Monoclinic ZnCd3SeS2Te from first principles

ZnCd3SeS2Te was derived from Zn4S3Te (Cm; itself made from ZnS by substitution) by replacing 33.3% of the S by Se in an ordered pattern, then replacing 75% of the Zn by Cd in an ordered pattern.

Our DFT code relaxed the cell in HSE06, with our DFT code's soft PAW datasets, plane waves to 420 eV, Gaussian smearing of 0.02 eV, and energies, forces and stresses corrected to twice the k-points along each axis by r2SCAN's change. A copy was also relaxed with r2SCAN (our DFT code).

Computing times, on virtual CPUs of a shared Intel Xeon server
Method | k-points | One run
HSE06 (our DFT code) | 4×3×4 | 4.2 min on 2 CPUs
r2SCAN (our DFT code) | 7×5×7 | 3.6 min on 4 CPUs
r2SCAN+D3(BJ)-ATM (our DFT code) | 7×5×7 | 2.5 min on 2 CPUs
One run is the wall time to compute the 8-atom cell from scratch, at fixed geometry with those k-points, plus any analysis of its bands, orbitals and charges, which differs between methods. Semilocal runs correct the energies, forces and stresses of HSE06 (our DFT code) for a coarse k-mesh, and a single run's time leaves them out.

Spin-orbit coupling is left out of the properties listed below, though the crystal holds Te. The formation energy's elemental references include the S8 molecule. The HSE06 k-mesh is coarse, which can put its gap about 0.05 eV off.

data_ZnCd3SeS2Te
_symmetry_space_group_name_H-M 'Cm'
_symmetry_Int_Tables_number 8
_cell_length_a 15.819
_cell_length_b 4.227
_cell_length_c 7.329
_cell_angle_alpha 90
_cell_angle_beta 117.55
_cell_angle_gamma 90
loop_
_atom_site_label
_atom_site_fract_x
_atom_site_fract_y
_atom_site_fract_z
Se1 0.8148 0 0.1457
S1 0.0579 0 0.7395
S2 0.5582 0 0.2105
Cd1 0.0047 0 0.3397
Cd2 0.2396 0 0.9155
Zn1 0.5126 0 0.8479
Cd3 0.7388 0 0.394
Te1 0.3233 0 0.6572

Property | HSE06 | r2SCAN
Band gap (eV) | 1.05 | 0.58
Formation energy (eV/atom) | −0.702 | −0.705
Volume per atom (Å³) | 27.16 | 26.96

In HSE06 the gap is direct. SOGGA typically makes a semiconductor's gap 1.2 eV too narrow. SOGGA in the program VASP disagrees on the band gap, giving 0.09 eV. PBEsol in our DFT code disagrees on the band gap, giving 0.09 eV.

At 0 K, HSE06 finds no imaginary vibration at the zone centre. Its HSE06 energy of mixing from Zn4SeS2Te and Cd4SeS2Te in the Cm structure is +25 meV/atom.